Computed properties of Cr3Mo2C2N3 (Cm)

Cr3Mo2C2N3 was built from W3Mo2C2N3 (Cm; itself made from WN by substitution) by replacing W by Cr.

We optimised the atoms and lattice with plane-wave PBE, keeping the symmetry. For comparison we relaxed it with the machine-learned potential MACE-MPA-0.

Computing times, on virtual CPUs of a shared Intel Xeon (Granite Rapids) server
Method | k-points | One run
PBE | 11×6×11 | 1.9 min on 2 CPUs
r2SCAN | 11×6×11 | 5 min on 1 CPU
MACE-MPA-0 | n/a | under 1 s on 1 CPU
One run is the wall time to compute the 10-atom cell from scratch, at fixed geometry with those k-points, plus any analysis of its bands, orbitals and charges, which differs between methods.

The density of states is a broadened average over interpolated bands, and can be 20% or more from the value at the Fermi level itself. The properties listed below are for a state with no moment on Cr. The formation energy's elemental references include diamond-cubic C.

Method | Formation energy (eV/atom) | Volume per atom (Å³) | Bulk modulus (GPa) | Density of states within 0.4 eV of E_F (states/eV per atom)
PBE | −0.316 | 9.04 | n/a | 0.52
MACE-MPA-0 | −0.261 | 8.95 | 302 | n/a

It has no band gap in PBE, and the states at the Fermi level are mainly Cr d and Mo d.

At 0 K, MACE-MPA-0 finds no imaginary vibration in a supercell of 40 atoms.

The crystal is monoclinic (Cm). Its primitive cell in POSCAR format:
Cr3Mo2C2N3
1.0
0 0 2.788
-5.511 -0.0366 0
0.5602 -5.8818 -1.394
C N Mo Cr
2 3 2 3
Direct
0.2644 0.0722 0.5289
0.6703 0.658 0.3406
0.4637 0.8568 0.9274
0.8664 0.4722 0.7328
0.0683 0.2758 0.1366
0.8984 0.1045 0.7968
0.1015 0.8966 0.203
0.3007 0.6945 0.6014
0.6993 0.304 0.3986
0.5003 0.4988 0.0006